Crystal record: Li2Fe2CS (P4mm)

The starting structure is that of LiFeP (P4/nmm), with P replaced by equal parts of C and S in one ordered arrangement.

The geometry is from PBEsol (VASP, 520 eV cutoff) under symmetry constraints. Values from the machine-learned potential MACE-MPA-0 follow a separate relaxation.

Computing times, on virtual CPUs of a shared server
Method | k-points | One run
PBEsol (VASP) | 10×10×6 | 49 s on 1 CPU
MACE-MPA-0 | n/a | under 1 s on 1 CPU
One run is the wall time to compute the 6-atom cell from scratch, at fixed geometry with those k-points, plus any analysis of its bands, orbitals and charges, which differs between methods.

The properties listed below are for a state with no moment on Fe. The formation energy's elemental references include diamond-cubic C and the S8 molecule. The density of states is a broadened average over interpolated bands, and can be 20% or more from the value at the Fermi level itself.

Formation energy (eV/atom): PBEsol gives −0.378, MACE-MPA-0 gives −0.331
Volume per atom (Å³): PBEsol gives 11.03, MACE-MPA-0 gives 12.53
Bulk modulus (GPa): MACE-MPA-0 gives 60
Density of states at E_F (states/eV per atom): PBEsol gives 0.51

It has no band gap in PBEsol, and the states at the Fermi level are mainly Fe d.

At 0 K, MACE-MPA-0 finds no imaginary vibration in a supercell of 48 atoms.

The crystal is tetragonal (P4mm). Its primitive cell in POSCAR format:
Li2Fe2CS
1.0
3.506 0 0
0 3.506 0
0 0 5.3843
Li C S Fe
2 1 1 2
Direct
0 0 0.6432
0.5 0.5 0.3691
0.5 0.5 0.825
0 0 0.2084
0 0.5 0.9772
0.5 0 0.9772